Crystal record: MgSc2ZrO6 (P21/c)

This crystal was modelled from SrSc2ZrO6 (P21/c; itself made from LaLuO3 by substitution) by replacing Sr by Mg.

We optimised the atoms and lattice with plane-wave PBEsol in VASP, keeping the symmetry. We then ran the hybrid HSE06 (VASP) and mBJ (VASP) on the result. For comparison we relaxed it with the machine-learned potential MACE-MPA-0.

Computing times, on virtual CPUs of a shared server
Method | k-points | One run
PBEsol (VASP) | 2×4×4 | 3.2 min on 2 CPUs
mBJ (VASP) | 2×4×4 | 4.3 min on 4 CPUs
HSE06 (VASP) | 1×2×2 | 3.6 min on 4 CPUs
MACE-MPA-0 | n/a | under 1 s on 1 CPU
One run is the wall time to compute the 20-atom cell from scratch, at fixed geometry with those k-points, plus any analysis of its bands, orbitals and charges, which differs between methods.

The cell's proportions changed by 39% as it relaxed. A machine-learned potential finds that this structure, once disturbed, distorts and gains at least 7 meV per atom.

The crystal is monoclinic, P21/c (No. 14), with a = 7.714 Å, b = 5.181 Å, c = 5.494 Å, β = 92.5°. Its sites are O 4e (0.053, 0.175, 0.181), 4e (0.406, 0.175, 0.177), 4e (0.256, 0.649, 0.079); Sc 4e (0.206, 0.490, 0.438); Mg 2c (0, 0, 1/2); Zr 2d (1/2, 0, 1/2). Mg has 6 O at 1.99 to 2.14 Å; Zr has 6 O at 2.09 to 2.10 Å; Sc has 6 O at 2.02 to 2.43 Å.

At 0 K, MACE-MPA-0 finds it unstable, with imaginary vibration at the zone centre (down to 69i cm⁻¹).

Property | Method and value
Band gap (eV) | PBEsol gives 3.78, HSE06 gives 5.50, mBJ gives 4.85
Formation energy (eV/atom) | PBEsol gives −3.363, MACE-MPA-0 gives −3.378
Volume per atom (Å³) | PBEsol gives 10.97, MACE-MPA-0 gives 11.44
Bulk modulus (GPa) | MACE-MPA-0 gives 152
Harmonic-mean hole mass (m_e) | PBEsol gives 1.00

In PBEsol the gap is indirect; the valence edge is mainly O p; the conduction edge is mainly Zr d and Sc d.